InAlBSb3 (Cm)

InAlBSb3 was built from InAlBAs3 (Cm; itself made from AlAs by substitution) by replacing As by Sb.

How was it computed?
The geometry is from r2SCAN (our DFT code, 500 eV cutoff) under symmetry constraints. Single-point runs followed with the hybrid HSE06 (our DFT code). Values from PBEsol (our DFT code) follow a separate relaxation.

Computing times, on virtual CPUs of a shared AMD EPYC server
Method | k-points | One run
r2SCAN (our DFT code) | 10×8×10 | 2.3 min on 2 CPUs
PBEsol (our DFT code) | 10×8×10 | 2.5 min on 1 CPU
MS-B86bl (VASP) | 10×8×10 | not given
r2SCAN+D3(BJ)-ATM (our DFT code) | 10×8×10 | 3.1 min on 1 CPU
HSE06 (our DFT code) | 6×4×6 | 1.8 min on 2 CPUs
One run is the wall time to compute the 6-atom cell from scratch, at fixed geometry with those k-points, plus any analysis of its bands, orbitals and charges, which differs between methods.

Spin-orbit coupling is left out of the properties listed below, though the crystal holds Sb. The hardness isn't simulated, but is estimated as 0.151 times the shear modulus, by Teter's empirical rule. In tests on known covalent crystals, that was typically within 20% of the measured hardness, and at times 50% off. It leaves out the hardening of real samples by alloying, dopants and other defects. The density of states is a broadened average over interpolated bands, and can be 20% or more from the value at the Fermi level itself.

Where are the atoms?
The crystal is monoclinic (Cm). Its primitive cell in fractional coordinates:
a, b, c = 4.18, 6.091, 7.343 Å; α, β, γ = 65.41°, 106.54°, 90°
B 0.0015 0.0041 0.003
Al 0.6617 0.338 0.3235
Sb 0.5077 0.7941 0.0153
Sb 0.1441 0.0919 0.2881
Sb 0.8479 0.355 0.6959
In 0.3371 0.6669 0.6743

What does the calculation predict?
Band gap (eV): r2SCAN gives 0.05, HSE06 gives 0.39, PBEsol gives 0.00
Formation energy (eV/atom): r2SCAN gives 0.067, PBEsol gives 0.176
Volume per atom (Å³): r2SCAN gives 26.91, PBEsol gives 26.43
Bulk modulus (GPa): PBEsol gives 60
Vickers hardness estimate (GPa): PBEsol gives 4.9
Density of states at E_F (states/eV per atom): PBEsol gives 0.05

What is known of its stability?
At 0 K, PBEsol finds no imaginary vibration at the zone centre. In r2SCAN it is unstable against its elements.